Crystal record: Co2Sn3Pb (Pn-3m)

This crystal was built from CuSn2 (R-3m) by replacing 25% of the Sn by Pb in an ordered pattern, then replacing Cu by Co.

Method
Our DFT code relaxed the cell in r2SCAN, with our DFT code's soft PAW datasets, plane waves to 500 eV, Gaussian smearing of 0.1 eV. A copy was also relaxed with PBEsol (our DFT code) and the machine-learned potential PET-OMat-S.

Computing times, on virtual CPUs of a shared AMD EPYC server
Method | k-points | One run
r2SCAN (our DFT code) | 5×5×5 | 28 s on 1 CPU
PBEsol (our DFT code) | 5×5×5 | 31 s on 1 CPU
SCAN+rVV10 (VASP) | 5×5×5 | not given
r2SCAN (our DFT code, second run) | 5×5×5 | 17 s on 1 CPU
PET-OMat-S | n/a | under 1 s on 1 CPU
One run is the wall time to compute the 12-atom cell from scratch, at fixed geometry with those k-points, plus any analysis of its bands, orbitals and charges, which differs between methods.

r2SCAN: This metal's shear constants change too much with the k-mesh or smearing to give. The properties listed below are for a state with no moment on Co. The density of states is a broadened average over interpolated bands, and can be 20% or more from the value at the Fermi level itself.

Structure
The crystal is cubic (Pn-3m). Its primitive cell in POSCAR format:
Co2Sn3Pb
1.0
-4.3987 -2.5396 3.5915
-4.3987 2.5396 -3.5915
0 -5.0791 -3.5915
Co Sn Pb
4 6 2
Direct
0 0 0
0 0.5 0.5
0.5 0 0.5
0.5 0.5 0
0.25 0.75 0.75
0.25 0.25 0.25
0.75 0.25 0.75
0.75 0.25 0.25
0.75 0.75 0.75
0.25 0.75 0.25
0.75 0.75 0.25
0.25 0.25 0.75

Properties
Property | Method and value
Formation energy (eV/atom) | r2SCAN gives 0.165, PBEsol gives 0.004, PET-OMat-S gives 0.066
Volume per atom (Å³) | r2SCAN gives 20.06, PBEsol gives 19.77, PET-OMat-S gives 20.60
Bulk modulus (GPa) | r2SCAN gives 99, PBEsol gives 100, PET-OMat-S gives 78
Density of states within 0.4 eV of E_F (states/eV per atom) | r2SCAN gives 0.68, PBEsol gives 0.69

It has no band gap in r2SCAN, and the states at the Fermi level are mainly Co d and Sn p.

Stability
At 0 K, PBEsol finds no imaginary vibration at the zone centre. In r2SCAN it is unstable against its elements.